Relaxed structures from a DFT study of Co on Ga's site in GaP (F-43m)

They can include metastable forms and reference structures, such as a clean host or a free molecule. Learned potentials proposed many of the starting structures, and made any amorphous part.

A periodic cell (CoGa26P27, atomic moments summing to 1.8 μB), relaxed in r2SCAN:
54
Lattice="-8.178 0 8.178 0 8.178 8.178 -8.178 8.178 0" pbc="T T T"
Ga -2.696 0.018 2.697
P -4.088 4.082 4.088
P -6.811 6.815 4.078
P -9.532 9.543 4.079
Ga -5.451 5.463 5.449
Ga -8.175 8.179 5.445
Ga -5.484 0.019 5.481
Ga -2.727 2.725 5.452
Ga -10.905 5.46 5.452
P -6.811 4.085 6.811
P -9.537 6.816 6.817
P -4.078 6.815 6.81
P -12.278 9.541 6.826
P -6.813 9.54 6.814
P -9.543 12.264 6.81
Ga -5.473 2.726 8.196
Ga -8.178 5.449 8.179
Ga -2.715 5.465 8.18
Ga -10.911 8.177 8.181
Ga -5.445 8.178 8.174
Ga -8.179 10.909 8.178
Co -8.172 16.333 8.184
P -9.545 4.084 9.545
P -12.28 6.817 9.545
P -6.815 6.816 9.54
P -15.048 9.485 9.488
P -9.543 9.539 9.543
P -4.078 9.541 9.533
P -12.268 12.268 9.545
P -6.812 12.264 9.545
P -9.475 15.008 9.481
Ga -8.158 2.726 10.883
Ga -10.907 5.465 10.903
Ga -5.45 5.461 10.905
Ga -13.649 8.217 10.888
Ga -8.182 8.177 10.909
Ga -10.907 10.909 10.909
Ga -5.453 10.903 10.903
Ga -8.185 13.637 10.9
P -9.546 6.814 12.277
P -12.263 9.541 12.269
P -6.824 9.541 12.276
P -14.987 12.267 12.265
P -9.546 12.265 12.274
P -12.267 15.002 12.269
Ga -8.173 5.464 13.636
Ga -13.625 10.908 13.626
Ga -10.882 8.216 13.651
Ga -8.199 10.899 13.653
P -12.26 12.264 14.989
P -9.477 9.478 15.053
P -15.056 15.008 15.056
Ga -10.88 10.897 16.335
Ga -13.637 13.639 16.35

A periodic cell (CoGa26P27, atomic moments summing to 3.1 μB), relaxed in r2SCAN:
54
Lattice="-8.178 0 8.178 0 8.178 8.178 -8.178 8.178 0" pbc="T T T"
Ga -5.455 2.737 2.724
P -4.089 4.088 4.089
P -6.815 6.813 4.083
P -9.547 9.539 4.081
Ga -8.182 8.191 5.442
Ga -2.724 2.735 5.453
Ga -5.455 5.465 5.452
P -6.812 4.083 6.814
P -9.541 6.808 6.815
P -4.084 6.811 6.815
P -12.273 9.539 6.809
P -6.814 9.533 6.816
P -9.542 12.269 6.814
Ga -8.178 5.453 8.179
Ga -10.913 8.19 8.174
Ga -5.442 8.19 8.182
Ga -13.65 10.891 8.197
Ga -8.179 10.918 8.178
Ga -10.888 13.655 8.198
Co -8.173 16.335 8.182
P -9.542 4.082 9.543
P -12.272 6.812 9.543
P -6.812 6.809 9.543
P -15.051 9.488 9.482
P -9.541 9.532 9.542
P -4.081 9.539 9.548
P -12.268 12.258 9.54
P -6.814 12.268 9.542
P -9.502 15.035 9.501
Ga -10.902 5.466 10.903
Ga -13.653 8.22 10.88
Ga -8.174 8.19 10.914
Ga -16.337 10.892 10.884
Ga -10.908 10.912 10.909
Ga -13.626 13.631 10.907
Ga -8.2 13.656 10.887
Ga -10.889 16.336 10.889
P -9.54 6.812 12.275
P -12.265 9.53 12.269
P -6.809 9.539 12.276
P -14.992 12.258 12.265
P -9.54 12.257 12.271
P -12.266 14.987 12.268
Ga -13.624 10.912 13.625
Ga -10.907 13.631 13.627
Ga -16.334 13.655 13.648
Ga -13.645 16.336 13.645
Ga -10.879 8.218 13.656
Ga -8.198 10.893 13.651
P -12.264 12.256 14.996
P -15.032 15.036 15.033
P -9.475 9.481 15.057
Ga -10.881 10.89 16.335
Ga -13.646 13.657 16.334

A periodic cell (CoGa26P27, charge +2), relaxed in r2SCAN:
54
Lattice="-8.178 0 8.178 0 8.178 8.178 -8.178 8.178 0" pbc="T T T"
Ga -2.719 2.711 0.038
Ga -5.455 5.454 0.024
Ga -2.754 0.037 2.735
Ga -5.46 2.742 2.719
Ga -0.06 2.715 2.707
Ga -8.159 5.453 2.726
Ga -2.745 5.456 2.727
Ga -5.48 8.159 2.699
P -4.098 4.085 4.08
P -6.828 6.814 4.089
P -9.551 9.525 4.098
Ga -5.447 0.038 5.425
Ga -2.738 2.743 5.441
Ga -5.452 5.456 5.434
Ga -0.042 5.457 5.433
Ga -5.464 10.891 5.45
Ga -8.143 2.712 5.455
Ga -10.9 5.447 5.458
Ga -8.184 8.174 5.46
Ga -2.722 8.16 5.457
P -6.827 4.094 6.807
P -9.547 6.809 6.812
P -4.108 6.817 6.811
P -12.262 9.528 6.806
P -6.824 9.534 6.811
P -9.542 12.258 6.815
Ga -5.475 2.716 8.119
Ga -2.744 5.457 8.136
Ga -8.186 5.462 8.17
Ga -10.9 8.176 8.172
Ga -5.474 8.175 8.172
Ga -8.186 10.892 8.171
Co -8.183 16.265 8.174
P -15.139 9.424 9.398
P -9.548 4.095 9.531
P -12.268 6.815 9.53
P -6.823 6.805 9.531
P -9.548 9.534 9.531
P -4.11 9.529 9.534
P -12.282 12.241 9.542
P -6.831 12.258 9.527
P -9.491 15.077 9.476
Ga -5.475 5.441 10.883
Ga -8.186 8.174 10.878
Ga -10.906 10.891 10.894
P -9.545 6.818 12.249
P -6.824 9.528 12.244
P -12.278 9.541 12.257
P -14.995 12.241 12.253
P -9.558 12.244 12.27
P -12.278 14.952 12.26
P -12.265 12.243 14.977
P -15.064 15.078 15.041
P -9.409 9.409 15.122

A periodic cell (CoGa26P27, charge -2, atomic moments summing to 1.8 μB), relaxed in r2SCAN:
54
Lattice="-8.178 0 8.178 0 8.178 8.178 -8.178 8.178 0" pbc="T T T"
P -4.088 4.089 4.091
P -6.813 6.804 4.072
P -9.539 9.538 4.084
Ga -8.174 8.169 5.44
Ga -5.46 5.457 5.462
Ga -10.896 10.904 5.461
P -6.813 4.062 6.815
P -9.543 6.799 6.813
P -4.069 6.803 6.818
P -12.272 9.536 6.818
P -6.814 9.543 6.812
P -9.538 12.287 6.814
Co -8.193 0.107 8.165
Ga -8.175 5.432 8.179
Ga -10.912 8.17 8.184
Ga -5.442 8.172 8.171
Ga -13.655 10.863 8.227
Ga -8.177 10.925 8.179
Ga -10.851 13.68 8.236
P -9.539 4.063 9.542
P -12.284 6.806 9.542
P -6.809 6.803 9.547
P -15.026 9.46 9.507
P -9.54 9.542 9.545
P -4.08 9.533 9.542
P -12.263 12.268 9.53
P -6.815 12.288 9.545
P -9.44 15.091 9.45
Ga -10.895 5.456 10.894
Ga -13.647 8.218 10.887
Ga -8.183 8.171 10.918
Ga -16.306 10.862 10.878
Ga -10.914 10.916 10.916
Ga -5.458 10.904 10.894
Ga -13.618 13.612 10.918
Ga -8.237 13.678 10.859
Ga -10.859 16.313 10.864
P -9.539 6.8 12.286
P -12.266 9.533 12.268
P -6.811 9.536 12.274
P -15.004 12.265 12.272
P -9.529 12.266 12.267
P -12.267 15.005 12.267
Ga -10.89 8.211 13.642
Ga -13.616 10.916 13.621
Ga -8.223 10.867 13.649
Ga -10.917 13.613 13.615
Ga -16.294 13.681 13.682
Ga -13.671 16.313 13.674
P -9.525 9.483 15.008
P -12.267 12.269 15.006
P -15.083 15.092 15.096
Ga -10.884 10.868 16.311
Ga -13.677 13.677 16.301

A periodic cell (CoGa26P27, charge -4), relaxed in r2SCAN:
54
Lattice="-8.178 0 8.178 0 8.178 8.178 -8.178 8.178 0" pbc="T T T"
Co -8.168 8.165 0.009
Ga -5.46 2.745 2.716
P -4.083 4.113 4.095
P -6.816 6.827 4.069
P -9.539 9.551 4.083
Ga -8.172 8.186 5.44
Ga -5.46 5.487 5.474
Ga -10.884 10.925 5.472
P -6.808 4.071 6.821
P -9.535 6.81 6.82
P -4.057 6.829 6.833
P -12.272 9.551 6.818
P -6.802 9.56 6.815
P -9.529 12.313 6.827
Ga -8.169 5.433 8.188
Ga -10.915 8.185 8.184
Ga -5.429 8.19 8.186
Ga -8.17 10.943 8.187
Ga -13.687 10.842 8.271
Ga -10.831 13.706 8.277
P -15.142 9.391 9.392
P -9.407 15.152 9.428
P -9.534 4.07 9.549
P -12.287 6.829 9.54
P -12.271 12.272 9.537
P -6.811 12.314 9.544
P -6.802 6.813 9.556
P -4.066 9.547 9.557
P -9.541 9.559 9.556
Ga -13.697 8.286 10.838
Ga -16.261 10.84 10.847
Ga -8.263 13.704 10.846
Ga -10.882 5.486 10.894
Ga -8.169 8.19 10.929
Ga -10.926 10.932 10.943
Ga -13.611 13.607 10.924
Ga -10.848 16.289 10.869
P -9.524 6.828 12.299
P -12.257 9.524 12.277
P -6.797 9.548 12.29
P -14.998 12.272 12.263
P -9.519 12.266 12.288
P -12.259 14.981 12.275
Ga -13.593 10.932 13.606
Ga -10.906 13.603 13.627
Ga -10.82 8.286 13.713
Ga -8.257 10.832 13.702
Ga -16.258 13.707 13.703
Ga -13.665 16.289 13.684
P -12.246 12.266 15.014
P -15.107 15.152 15.125
P -9.37 9.385 15.162
Ga -10.831 10.833 16.276
Ga -13.687 13.704 16.27

A periodic cell (CoGa26P27, charge -3, atomic moments summing to 0.9 μB), relaxed in r2SCAN:
54
Lattice="-8.178 0 8.178 0 8.178 8.178 -8.178 8.178 0" pbc="T T T"
P -4.081 4.087 4.082
P -6.814 6.803 4.063
P -9.53 9.544 4.071
Ga -8.168 8.173 5.428
Ga -5.455 5.46 5.454
Ga -10.895 10.899 5.457
P -6.811 4.071 6.815
P -9.537 6.808 6.808
P -4.06 6.804 6.814
P -12.281 9.541 6.82
P -6.802 9.538 6.806
P -9.533 12.275 6.811
Co -8.171 0.055 8.177
Ga -8.173 5.438 8.176
Ga -10.917 8.172 8.178
Ga -5.426 8.173 8.168
Ga -8.174 10.911 8.176
Ga -10.835 13.676 8.242
Ga -13.678 10.862 8.251
P -15.09 9.419 9.439
P -9.395 15.108 9.4
P -9.533 4.069 9.538
P -12.287 6.808 9.532
P -6.803 6.809 9.541
P -9.543 9.537 9.547
P -4.067 9.541 9.534
P -12.262 12.268 9.534
P -6.811 12.277 9.535
Ga -8.245 13.675 10.838
Ga -10.835 16.303 10.841
Ga -10.89 5.467 10.888
Ga -13.676 8.243 10.853
Ga -8.175 8.172 10.918
Ga -16.275 10.86 10.85
Ga -10.92 10.913 10.924
Ga -5.457 10.899 10.893
Ga -13.611 13.613 10.913
P -9.528 6.805 12.286
P -12.259 9.519 12.265
P -6.817 9.541 12.283
P -14.988 12.266 12.261
P -9.53 12.263 12.268
P -12.263 15.004 12.267
Ga -13.601 10.911 13.604
Ga -10.91 13.609 13.614
Ga -10.846 8.242 13.675
Ga -8.25 10.859 13.683
Ga -16.279 13.675 13.687
Ga -13.691 16.302 13.692
P -12.257 12.263 14.994
P -9.43 9.414 15.095
P -15.131 15.106 15.131
Ga -10.845 10.857 16.278
Ga -13.687 13.675 16.28

A periodic cell (CoGa26P27, charge -1, atomic moments summing to 2.5 μB), relaxed in r2SCAN:
54
Lattice="-8.178 0 8.178 0 8.178 8.178 -8.178 8.178 0" pbc="T T T"
Ga -5.454 2.734 2.725
P -4.088 4.096 4.09
P -6.814 6.82 4.084
P -9.542 9.544 4.088
Ga -8.178 8.181 5.448
Ga -2.725 2.734 5.452
Ga -5.455 5.463 5.452
P -6.813 4.09 6.815
P -9.541 6.815 6.815
P -4.085 6.818 6.814
P -12.266 9.543 6.814
P -6.814 9.542 6.816
P -9.54 12.274 6.815
Ga -8.178 5.452 8.178
Ga -10.907 8.181 8.178
Ga -5.448 8.18 8.178
Ga -13.654 10.885 8.193
Ga -8.178 10.912 8.178
Ga -10.892 13.65 8.196
Co -8.174 16.319 8.182
P -9.541 4.09 9.543
P -12.27 6.82 9.542
P -6.813 6.815 9.543
P -15.058 9.486 9.475
P -9.54 9.542 9.542
P -4.088 9.544 9.543
P -12.271 12.261 9.54
P -6.815 12.274 9.541
P -9.5 15.035 9.5
Ga -10.903 5.462 10.902
Ga -13.653 8.213 10.88
Ga -8.178 8.181 10.909
Ga -16.34 10.885 10.879
Ga -10.909 10.908 10.91
Ga -13.628 13.626 10.906
Ga -8.198 13.65 10.891
Ga -10.888 16.347 10.887
P -9.542 6.819 12.272
P -12.265 9.539 12.269
P -6.813 9.544 12.269
P -14.994 12.26 12.263
P -9.539 12.261 12.273
P -12.266 14.991 12.268
Ga -13.624 10.908 13.625
Ga -10.905 13.625 13.629
Ga -16.337 13.65 13.642
Ga -13.646 16.347 13.646
Ga -10.878 8.212 13.657
Ga -8.195 10.884 13.656
P -12.261 12.26 14.996
P -15.033 15.034 15.035
P -9.47 9.482 15.063
Ga -10.878 10.883 16.34
Ga -13.642 13.649 16.337

A periodic cell (CoGa26P27, charge +1, atomic moments summing to 1 μB), relaxed in r2SCAN:
54
Lattice="-8.178 0 8.178 0 8.178 8.178 -8.178 8.178 0" pbc="T T T"
Ga -2.726 0.046 2.723
Ga -5.454 2.744 2.724
Ga -0.013 2.707 2.713
Ga -8.164 5.478 2.727
P -4.087 4.089 4.091
P -6.803 6.815 4.095
P -9.534 9.536 4.104
Ga -5.456 0.046 5.451
Ga -2.723 2.742 5.453
Ga -5.456 5.448 5.455
Ga -10.904 5.456 5.453
Ga -8.17 8.173 5.461
Ga -5.454 10.91 5.456
P -6.824 4.07 6.82
P -9.539 6.807 6.817
P -4.093 6.818 6.803
P -12.251 9.536 6.82
P -6.815 9.544 6.817
P -9.536 12.274 6.82
Ga -5.466 2.705 8.16
Ga -13.633 5.481 8.196
Ga -8.176 5.453 8.179
Ga -2.717 5.487 8.154
Ga -10.895 8.173 8.185
Ga -5.461 8.173 8.172
Ga -8.174 10.912 8.181
Ga -2.717 10.884 8.182
Co -8.176 16.347 8.181
P -9.534 4.071 9.532
P -6.814 6.809 9.543
P -15.044 9.409 9.493
P -9.539 9.545 9.54
P -4.104 9.537 9.536
P -12.266 12.262 9.54
P -6.815 12.279 9.541
P -9.473 15.073 9.488
P -12.259 6.814 9.553
Ga -10.899 5.448 10.901
Ga -5.453 5.454 10.902
Ga -13.619 8.188 10.915
Ga -8.184 8.174 10.896
Ga -10.9 10.909 10.901
P -9.551 6.817 12.264
P -6.82 9.539 12.252
P -12.266 9.557 12.268
P -14.992 12.263 12.268
P -9.544 12.264 12.268
P -12.267 14.993 12.266
Ga -8.198 5.485 13.637
Ga -10.908 8.196 13.625
Ga -8.178 10.883 13.639
P -9.485 9.422 15.048
P -12.265 12.265 14.991
P -15.047 15.073 15.06

A periodic cell (CoGa63P64, atomic moments summing to 1.8 μB), relaxed in r2SCAN:
128
Lattice="-10.904 0 10.904 0 10.904 10.904 -10.904 10.904 0" pbc="T T T"
Ga -2.681 0.011 2.682
Ga -5.447 2.728 2.723
Ga -8.178 5.454 2.726
P -4.089 4.089 4.089
P -6.816 6.817 4.087
P -9.536 9.543 4.082
P -12.256 12.271 4.081
Ga -2.723 2.728 5.447
Ga -8.181 8.184 5.45
Ga -10.899 10.904 5.444
Ga -5.452 0.01 5.452
Ga -8.181 2.728 5.457
Ga -10.903 5.455 5.452
Ga -5.452 5.461 5.451
Ga -13.627 8.183 5.451
P -6.814 4.089 6.814
P -9.542 6.817 6.816
P -4.088 6.817 6.816
P -12.265 9.545 6.812
P -6.814 9.542 6.815
P -14.992 12.267 6.816
P -9.541 12.267 6.814
P -12.267 14.991 6.814
Ga -8.223 0.011 8.222
Ga -5.459 2.727 8.181
Ga -13.626 5.455 8.181
Ga -8.179 5.456 8.178
Ga -2.726 5.454 8.178
Ga -16.356 8.183 8.18
Ga -10.905 8.183 8.178
Ga -5.45 8.184 8.18
Ga -13.63 10.904 8.178
Ga -8.177 10.906 8.177
Ga -10.902 13.632 8.177
P -9.542 4.089 9.541
P -12.264 6.819 9.544
P -6.816 6.817 9.543
P -14.996 9.545 9.543
P -9.541 9.543 9.542
P -4.082 9.544 9.536
P -12.268 12.269 9.54
P -6.814 12.267 9.541
P -14.995 14.991 9.541
P -9.541 14.996 9.541
P -12.27 17.715 9.538
P -17.729 12.27 9.553
Co -10.903 0.004 10.905
Ga -8.206 2.717 10.924
Ga -16.356 5.455 10.905
Ga -10.904 5.452 10.905
Ga -5.452 5.455 10.903
Ga -13.63 8.183 10.903
Ga -8.178 8.183 10.906
Ga -16.363 10.904 10.91
Ga -10.904 10.908 10.904
Ga -5.444 10.905 10.899
Ga -13.631 13.632 10.906
Ga -8.177 13.632 10.902
Ga -10.904 16.363 10.905
Ga -13.612 19.099 10.905
Ga -8.197 19.099 10.901
P -20.5 12.212 12.216
P -12.192 20.471 12.195
P -12.267 4.089 12.267
P -14.993 6.817 12.265
P -9.543 6.819 12.264
P -17.727 9.544 12.272
P -12.266 9.543 12.266
P -6.811 9.546 12.265
P -14.994 12.267 12.268
P -9.54 12.268 12.268
P -4.079 12.271 12.256
P -17.724 14.992 12.268
P -12.268 14.995 12.268
P -6.813 14.991 12.268
P -14.99 17.724 12.268
P -9.538 17.716 12.271
Ga -13.629 5.457 13.629
Ga -8.181 5.456 13.627
Ga -16.359 8.185 13.627
Ga -10.902 8.183 13.63
Ga -5.452 8.183 13.628
Ga -19.104 10.933 13.609
Ga -13.631 10.906 13.631
Ga -8.178 10.903 13.629
Ga -21.788 13.623 13.605
Ga -16.359 13.632 13.631
Ga -10.906 13.632 13.63
Ga -13.631 16.359 13.632
Ga -10.907 19.098 13.614
P -12.265 6.817 14.992
P -14.994 9.542 14.993
P -9.542 9.546 14.996
P -17.721 12.268 14.991
P -12.267 12.267 14.994
P -6.816 12.266 14.992
P -20.444 14.993 14.99
P -14.994 14.994 14.996
P -9.54 14.991 14.995
P -17.72 17.722 14.992
P -12.267 17.724 14.99
P -14.975 20.451 14.975
Ga -10.904 5.455 16.356
Ga -13.628 8.185 16.357
Ga -8.18 8.183 16.357
Ga -16.356 10.911 16.356
Ga -10.909 10.904 16.363
Ga -19.081 13.632 16.353
Ga -13.63 13.632 16.36
Ga -16.356 16.362 16.356
P -12.272 9.543 17.726
P -14.99 12.267 17.721
P -9.552 12.272 17.727
P -17.715 14.994 17.717
P -12.267 14.994 17.722
P -20.444 17.723 17.722
P -14.991 17.721 17.72
P -17.736 20.45 17.737
Ga -10.902 8.194 19.097
Ga -13.607 10.933 19.103
Ga -16.351 13.632 19.082
Ga -10.925 13.622 19.107
Ga -19.08 16.359 19.08
P -14.988 14.993 20.445
P -17.722 17.724 20.444
P -12.211 12.212 20.497
P -20.52 20.471 20.516
Ga -13.602 13.621 21.787

A periodic cell (CoGa63P64, charge +2), relaxed in r2SCAN:
128
Lattice="-10.904 0 10.904 0 10.904 10.904 -10.904 10.904 0" pbc="T T T"
Ga -2.709 2.71 0.03
Ga -5.449 5.45 0.009
Ga -8.187 8.191 0.02
Ga -2.732 0.027 2.728
Ga -5.459 2.738 2.73
Ga -0.032 2.713 2.708
Ga -8.175 5.452 2.73
Ga -2.735 5.46 2.733
Ga -10.886 8.191 2.717
Ga -5.45 8.177 2.732
Ga -8.201 10.887 2.703
P -4.09 4.09 4.089
P -6.817 6.816 4.087
P -9.545 9.543 4.087
P -12.268 12.262 4.093
Ga -8.175 2.737 5.446
Ga -0.011 5.45 5.447
Ga -2.734 8.178 5.447
Ga -5.453 0.02 5.451
Ga -2.732 2.737 5.456
Ga -10.897 5.45 5.455
Ga -5.453 5.458 5.452
Ga -13.627 8.179 5.456
Ga -8.173 8.177 5.455
Ga -10.904 10.903 5.459
Ga -5.453 10.906 5.452
Ga -8.181 13.627 5.45
P -6.816 4.089 6.814
P -9.544 6.815 6.813
P -4.088 6.817 6.816
P -12.267 9.54 6.815
P -6.815 9.544 6.812
P -14.992 12.266 6.816
P -9.542 12.266 6.814
P -12.265 14.994 6.815
Ga -8.176 0.028 8.173
Ga -10.876 2.71 8.196
Ga -5.448 2.737 8.172
Ga -13.627 5.45 8.182
Ga -8.173 5.46 8.169
Ga -2.731 5.452 8.173
Ga -16.353 8.179 8.181
Ga -10.905 8.179 8.18
Ga -5.458 8.177 8.171
Ga -0.022 8.191 8.184
Ga -13.629 10.904 8.18
Ga -8.179 10.905 8.178
Ga -2.705 10.886 8.2
Ga -10.904 13.629 8.178
Ga -5.452 13.627 8.181
Ga -8.182 16.354 8.181
P -9.544 4.093 9.542
P -12.268 6.814 9.54
P -6.816 6.815 9.542
P -14.993 9.54 9.541
P -9.541 9.54 9.54
P -4.091 9.543 9.544
P -17.714 12.262 9.54
P -12.268 12.267 9.541
P -6.816 12.267 9.54
P -14.993 14.994 9.543
P -9.543 14.993 9.541
P -12.264 17.719 9.544
Ga -8.196 2.713 10.871
Ga -10.905 5.463 10.903
Ga -5.457 5.451 10.892
Ga -13.629 8.179 10.904
Ga -8.182 8.18 10.904
Ga -2.721 8.191 10.881
Ga -16.35 10.904 10.904
Ga -10.905 10.904 10.904
Ga -5.462 10.904 10.903
Ga -13.63 13.63 10.904
Ga -8.18 13.629 10.903
Ga -10.905 16.352 10.903
Co -10.901 21.757 10.907
P -20.571 12.16 12.14
P -12.195 20.546 12.189
P -12.267 4.093 12.265
P -14.995 6.815 12.265
P -9.542 6.814 12.267
P -17.72 9.543 12.263
P -12.269 9.54 12.267
P -6.817 9.54 12.266
P -14.995 12.266 12.266
P -9.542 12.268 12.267
P -4.096 12.263 12.266
P -17.737 14.973 12.267
P -12.267 14.993 12.265
P -6.817 14.994 12.264
P -14.986 17.725 12.27
P -9.545 17.719 12.262
Ga -8.183 5.45 13.625
Ga -10.905 8.18 13.627
Ga -5.457 8.179 13.626
Ga -13.631 10.905 13.629
Ga -8.181 10.904 13.627
Ga -16.358 13.626 13.627
Ga -10.906 13.63 13.629
Ga -13.627 16.354 13.626
P -12.267 6.816 14.993
P -14.996 9.544 14.994
P -9.543 9.54 14.992
P -17.738 12.267 14.973
P -12.268 12.266 14.993
P -6.818 12.267 14.99
P -20.445 14.973 14.975
P -14.995 14.991 14.994
P -9.545 14.994 14.992
P -17.721 17.714 14.992
P -12.271 17.726 14.983
P -14.991 20.436 14.989
Ga -10.906 10.904 16.347
Ga -8.182 8.179 16.351
Ga -13.628 13.627 16.357
Ga -16.357 16.355 16.356
P -12.265 9.543 17.719
P -14.975 12.267 17.737
P -9.543 12.263 17.713
P -17.719 14.991 17.718
P -12.268 14.972 17.737
P -20.443 17.725 17.727
P -14.993 17.714 17.72
P -17.723 20.436 17.722
P -14.975 14.972 20.444
P -17.729 17.726 20.441
P -20.522 20.546 20.518
P -12.139 12.151 20.574

A periodic cell (CoGa63P64, charge -2, atomic moments summing to 1.8 μB), relaxed in r2SCAN:
128
Lattice="-10.904 0 10.904 0 10.904 10.904 -10.904 10.904 0" pbc="T T T"
P -4.089 4.09 4.088
P -6.818 6.819 4.086
P -9.54 9.542 4.075
P -12.269 12.265 4.077
Ga -8.191 8.19 5.444
Ga -10.902 10.904 5.431
Ga -13.62 13.623 5.442
Ga -5.452 5.458 5.452
P -6.816 4.09 6.816
P -9.542 6.809 6.813
P -4.086 6.819 6.818
P -12.266 9.543 6.811
P -6.81 9.542 6.81
P -14.995 12.268 6.812
P -9.544 12.267 6.812
P -12.267 15 6.813
Ga -8.193 5.438 8.192
Ga -10.907 8.175 8.174
Ga -5.445 8.19 8.19
Ga -13.633 10.901 8.175
Ga -8.174 10.908 8.172
Ga -16.365 13.623 8.188
Ga -10.9 13.637 8.175
Ga -13.615 16.374 8.193
P -9.543 4.063 9.545
P -12.264 6.811 9.544
P -6.814 6.809 9.542
P -14.997 9.543 9.543
P -9.541 9.542 9.539
P -4.074 9.541 9.543
P -17.731 12.266 9.539
P -12.269 12.27 9.54
P -6.813 12.266 9.543
P -14.995 15 9.54
P -9.544 15.002 9.544
P -12.264 17.747 9.543
Co -10.929 0.118 10.881
Ga -10.905 5.428 10.903
Ga -13.634 8.176 10.901
Ga -8.175 8.176 10.906
Ga -16.377 10.904 10.906
Ga -10.904 10.906 10.904
Ga -5.432 10.905 10.902
Ga -19.114 13.582 10.95
Ga -13.633 13.637 10.908
Ga -8.176 13.638 10.9
Ga -16.353 16.36 10.921
Ga -10.903 16.388 10.905
Ga -13.575 19.143 10.956
P -20.481 12.186 12.231
P -12.16 20.546 12.172
P -12.262 4.063 12.265
P -14.994 6.809 12.266
P -9.544 6.812 12.263
P -17.733 9.542 12.268
P -12.268 9.542 12.268
P -6.812 9.543 12.265
P -14.996 12.267 12.264
P -9.54 12.27 12.268
P -4.077 12.264 12.27
P -17.723 14.989 12.264
P -12.264 15.002 12.264
P -6.812 14.999 12.267
P -14.984 17.732 12.263
P -9.542 17.745 12.267
Ga -13.616 5.438 13.616
Ga -16.363 8.19 13.618
Ga -10.902 8.176 13.633
Ga -19.101 10.942 13.611
Ga -13.635 10.908 13.634
Ga -8.176 10.901 13.632
Ga -21.762 13.582 13.598
Ga -16.363 13.632 13.635
Ga -10.908 13.638 13.633
Ga -5.443 13.623 13.62
Ga -19.081 16.35 13.631
Ga -13.633 16.367 13.634
Ga -8.193 16.372 13.616
Ga -16.349 19.079 13.633
Ga -10.953 19.138 13.583
Ga -13.578 21.762 13.579
P -12.266 6.809 14.994
P -14.997 9.542 14.998
P -9.543 9.543 14.996
P -17.714 12.266 14.997
P -12.264 12.266 14.996
P -6.813 12.268 14.995
P -20.448 14.989 14.989
P -14.99 14.993 14.992
P -9.541 14.999 14.996
P -17.72 17.719 14.993
P -12.264 17.729 14.986
P -14.985 20.451 14.985
Ga -19.077 13.632 16.349
Ga -13.633 19.079 16.348
Ga -13.617 8.19 16.364
Ga -16.357 10.925 16.354
Ga -10.906 10.905 16.376
Ga -13.634 13.632 16.363
Ga -8.189 13.622 16.366
Ga -21.791 16.36 16.359
Ga -16.356 16.355 16.356
Ga -10.922 16.361 16.351
Ga -19.08 19.08 16.363
Ga -16.356 21.796 16.356
P -12.265 9.541 17.734
P -15 12.265 17.712
P -9.538 12.263 17.733
P -17.721 14.994 17.721
P -12.264 14.994 17.719
P -20.449 17.732 17.729
P -14.992 17.719 17.72
P -17.727 20.451 17.727
Ga -13.618 10.934 19.093
Ga -16.349 13.632 19.078
Ga -10.944 13.595 19.103
Ga -13.632 16.35 19.08
Ga -19.078 16.367 19.079
Ga -21.755 19.144 19.138
Ga -16.363 19.079 19.079
Ga -19.132 21.761 19.136
P -14.993 14.994 20.448
P -17.726 17.73 20.449
P -12.261 12.225 20.451
P -20.54 20.547 20.554
Ga -13.609 13.595 21.769
Ga -16.361 16.361 21.791
Ga -19.13 19.138 21.761
